Computed properties of YScAlN3 (Cm)

YScAlN3 was modelled from YScInN3 (Cm; itself made from ScN by substitution) by replacing In by Al.

Structure relaxed by PBEsol in the program VASP. Relaxed separately: the machine-learned potential PET-OMat-S.

Computing times, on virtual CPUs of a shared server
Method | k-points | One run
PBEsol (VASP) | 7×4×7 | 3.5 min on 4 CPUs
PET-OMat-S | n/a | under 1 s on 1 CPU
One run is the wall time to compute the 12-atom cell from scratch, at fixed geometry with those k-points, plus any analysis of its bands, orbitals and charges, which differs between methods.

Property | PBEsol | PET-OMat-S
Band gap (eV) | 0.39 | n/a
Formation energy (eV/atom) | −1.612 | −1.503
Volume per atom (Å³) | 11.49 | 11.83
Bulk modulus (GPa) | n/a | 160
Harmonic-mean electron mass (m_e) | 0.224 | n/a
Harmonic-mean hole mass (m_e) | 0.40 | n/a

In PBEsol the gap is indirect; the valence edge is mainly N p; the conduction edge is mainly Y d and Sc d.

At 0 K, PET-OMat-S finds no imaginary vibration in a supercell of 24 atoms.

Monoclinic, Cm (No. 8), with a = 14.217 Å, b = 3.161 Å, c = 6.316 Å, β = 103.7°
N 2a (0.8353, 0, 0.385), 2a (0.8440, 0, 0.948), 2a (0.1449, 0, 0.089), 2a (0.1615, 0, 0.572), 2a (0.4988, 0, 0.751), 2a (0.4956, 0, 0.236)
Sc 2a (0.0021, 0, 0.498), 2a (0.6594, 0, 0.326)
Y 2a (0.3365, 0, 0.662), 2a (0.6683, 0, 0.851)
Al 2a (0.9995, 0, 0.007), 2a (0.3542, 0, 0.176)

Y has 6 N at 2.24 to 2.43 Å; Sc has 6 N at 2.16 to 2.44 Å.